Relaxed structures: HfZr2S5Te

Biaxial strain was applied to HfZr2S5Te in the (001) plane. Positive strain is tensile. Indices refer to the conventional cell of the ordered crystal (P1). On the hexagonal axes of the simpler crystal in which Zr and Hf aren't told apart, (001) is of the type {0001}. The atoms and the rest of the lattice relaxed, so that the only stress is the imposed one.

HfZr2S5Te (P1), -2% biaxial strain in the (001) plane, relaxed in HSE06+D3 (VASP):
9
Lattice="3.1336 -5.4359 -0.0011 6.2734 -0.0014 -0.0008 3.1361 -1.8037 6.367" pbc="T T T"
S 6.256 -3.626 1.395
S 3.142 -1.827 1.396
Te 9.409 -5.434 1.862
S 5.267 -5.46 4.877
S 8.367 -3.604 4.873
S 5.178 -1.788 4.878
Hf 7.34 -5.386 6.31
Zr 4.203 -3.646 6.301
Zr 7.282 -1.801 6.303

HfZr2S5Te (P1), -2% biaxial strain in the (001) plane, relaxed in rev-vdW-DF2 (VASP):
9
Lattice="3.1252 -5.4251 -0.0007 6.2589 0 -0.0017 3.1274 -1.8006 6.1878" pbc="T T T"
S 6.239 -3.619 1.427
S 3.135 -1.824 1.428
Te 9.386 -5.423 1.875
S 5.252 -5.448 4.673
S 8.343 -3.597 4.669
S 5.165 -1.787 4.674
Hf 7.323 -5.373 6.128
Zr 4.193 -3.638 6.121
Zr 7.264 -1.795 6.121

HfZr2S5Te (P1), -2% biaxial strain in the (001) plane, relaxed in r2SCAN+D3(BJ) (VASP):
9
Lattice="3.1427 -5.4497 -0.0022 6.2904 -0.002 -0.0032 3.1424 -1.8085 6.2312" pbc="T T T"
S 6.27 -3.636 1.399
S 3.153 -1.835 1.402
Te 9.437 -5.448 1.853
S 5.284 -5.474 4.739
S 8.384 -3.615 4.733
S 5.186 -1.791 4.74
Hf 7.36 -5.398 6.172
Zr 4.213 -3.656 6.164
Zr 7.298 -1.805 6.163

HfZr2S5Te (P1), -1% biaxial strain in the (001) plane, relaxed in HSE06+D3 (VASP):
9
Lattice="3.1656 -5.4914 -0.0002 6.3374 -0.0014 0.0002 3.169 -1.8225 6.3452" pbc="T T T"
S 6.32 -3.662 1.38
S 3.174 -1.844 1.381
Te 9.505 -5.49 1.847
S 5.324 -5.519 4.873
S 8.455 -3.639 4.869
S 5.228 -1.806 4.874
Hf 7.418 -5.439 6.29
Zr 4.248 -3.687 6.277
Zr 7.353 -1.821 6.279

HfZr2S5Te (P1), -1% biaxial strain in the (001) plane, relaxed in rev-vdW-DF2 (VASP):
9
Lattice="3.1571 -5.4805 -0.0005 6.3227 0 -0.0009 3.1601 -1.8187 6.1616" pbc="T T T"
S 6.303 -3.655 1.411
S 3.167 -1.842 1.412
Te 9.482 -5.479 1.859
S 5.309 -5.507 4.665
S 8.431 -3.631 4.66
S 5.215 -1.803 4.666
Hf 7.4 -5.425 6.104
Zr 4.238 -3.679 6.093
Zr 7.335 -1.814 6.094

HfZr2S5Te (P1), -1% biaxial strain in the (001) plane, relaxed in r2SCAN+D3(BJ) (VASP):
9
Lattice="3.1748 -5.5053 -0.002 6.3546 -0.0021 -0.0027 3.1748 -1.8269 6.205" pbc="T T T"
S 6.335 -3.672 1.384
S 3.185 -1.853 1.386
Te 9.533 -5.503 1.836
S 5.341 -5.533 4.73
S 8.471 -3.65 4.724
S 5.236 -1.809 4.732
Hf 7.437 -5.45 6.147
Zr 4.258 -3.697 6.136
Zr 7.37 -1.825 6.136

HfZr2S5Te (P1), +1% biaxial strain in the (001) plane, relaxed in HSE06+D3 (VASP):
9
Lattice="3.2295 -5.6023 -0.0004 6.4654 -0.0014 0.0003 3.2331 -1.8591 6.2959" pbc="T T T"
S 6.449 -3.735 1.347
S 3.239 -1.88 1.348
Te 9.697 -5.6 1.813
S 5.437 -5.636 4.86
S 8.629 -3.706 4.854
S 5.326 -1.841 4.861
Hf 7.571 -5.543 6.242
Zr 4.338 -3.769 6.224
Zr 7.494 -1.859 6.226

HfZr2S5Te (P1), +1% biaxial strain in the (001) plane, relaxed in rev-vdW-DF2 (VASP):
9
Lattice="3.2209 -5.5912 -0.0003 6.4505 0 -0.0005 3.2243 -1.8555 6.1095" pbc="T T T"
S 6.432 -3.728 1.378
S 3.231 -1.878 1.379
Te 9.673 -5.589 1.824
S 8.605 -3.7 4.644
S 5.422 -5.624 4.65
S 5.313 -1.839 4.651
Zr 4.327 -3.76 6.037
Zr 7.476 -1.852 6.037
Hf 7.553 -5.528 6.054

HfZr2S5Te (P1), +1% biaxial strain in the (001) plane, relaxed in r2SCAN+D3(BJ) (VASP):
9
Lattice="3.2389 -5.6165 -0.0022 6.483 -0.0021 -0.0026 3.2393 -1.8635 6.1486" pbc="T T T"
S 6.463 -3.746 1.35
S 3.25 -1.889 1.353
Te 9.726 -5.614 1.802
S 5.455 -5.65 4.71
S 8.646 -3.718 4.702
S 5.334 -1.844 4.712
Hf 7.591 -5.554 6.092
Zr 4.347 -3.778 6.075
Zr 7.511 -1.863 6.075

HfZr2S5Te (P1), +2% biaxial strain in the (001) plane, relaxed in HSE06+D3 (VASP):
9
Lattice="3.2615 -5.6578 -0.0006 6.5294 -0.0014 -0.0002 3.2646 -1.8775 6.2659" pbc="T T T"
S 6.513 -3.772 1.329
S 3.271 -1.899 1.33
Te 9.793 -5.656 1.795
S 5.492 -5.695 4.849
S 8.715 -3.74 4.842
S 5.374 -1.859 4.85
Hf 7.648 -5.593 6.211
Zr 4.381 -3.81 6.193
Zr 7.563 -1.878 6.194

HfZr2S5Te (P1), +2% biaxial strain in the (001) plane, relaxed in rev-vdW-DF2 (VASP):
9
Lattice="3.2527 -5.6466 -0.0009 6.5143 0 -0.0006 3.2562 -1.8732 6.0787" pbc="T T T"
S 6.496 -3.764 1.36
S 3.264 -1.896 1.361
Te 9.769 -5.644 1.806
S 5.478 -5.682 4.638
S 8.691 -3.733 4.63
S 5.361 -1.856 4.64
Hf 7.629 -5.579 6.024
Zr 4.371 -3.801 6.004
Zr 7.546 -1.871 6.004

HfZr2S5Te (P1), +2% biaxial strain in the (001) plane, relaxed in r2SCAN+D3(BJ) (VASP):
9
Lattice="3.271 -5.6721 -0.0025 6.5472 -0.0021 -0.0026 3.2714 -1.8817 6.118" pbc="T T T"
S 6.527 -3.782 1.333
S 3.283 -1.907 1.336
Te 9.822 -5.67 1.784
S 5.511 -5.709 4.698
S 8.732 -3.752 4.689
S 5.383 -1.862 4.7
Zr 4.392 -3.819 6.043
Zr 7.581 -1.882 6.043
Hf 7.668 -5.605 6.062

HfZr2S5Te (P1), +2% biaxial strain in the (001) plane, other dimensions held, relaxed in HSE06+D3 (VASP):
9
Lattice="3.2615 -5.6578 -0.0004 6.5294 -0.0014 0.0001 3.2649 -1.8776 6.3267" pbc="T T T"
S 6.513 -3.772 1.329
S 3.271 -1.899 1.33
Te 9.793 -5.656 1.799
S 5.492 -5.695 4.909
S 8.715 -3.74 4.902
S 5.375 -1.859 4.91
Hf 7.648 -5.594 6.272
Zr 4.382 -3.81 6.253
Zr 7.564 -1.878 6.255

HfZr2S5Te (P1), +2% biaxial strain in the (001) plane, other dimensions held, relaxed in rev-vdW-DF2 (VASP):
9
Lattice="3.2527 -5.6466 -0.0004 6.5143 0 -0.0003 3.2565 -1.8736 6.1316" pbc="T T T"
S 6.496 -3.764 1.36
S 3.264 -1.896 1.361
Te 9.769 -5.645 1.812
S 5.478 -5.682 4.69
S 8.692 -3.734 4.682
S 5.362 -1.856 4.691
Hf 7.629 -5.58 6.076
Zr 4.371 -3.8 6.056
Zr 7.547 -1.871 6.057

HfZr2S5Te (P1), +2% biaxial strain in the (001) plane, other dimensions held, relaxed in r2SCAN+D3(BJ) (VASP):
9
Lattice="3.271 -5.6721 -0.0016 6.5472 -0.0021 -0.0032 3.2708 -1.883 6.1737" pbc="T T T"
S 6.528 -3.782 1.333
S 3.283 -1.907 1.335
Te 9.822 -5.67 1.79
S 8.732 -3.755 4.743
S 5.51 -5.71 4.753
S 5.383 -1.863 4.754
Hf 7.667 -5.606 6.118
Zr 4.391 -3.819 6.099
Zr 7.581 -1.883 6.098
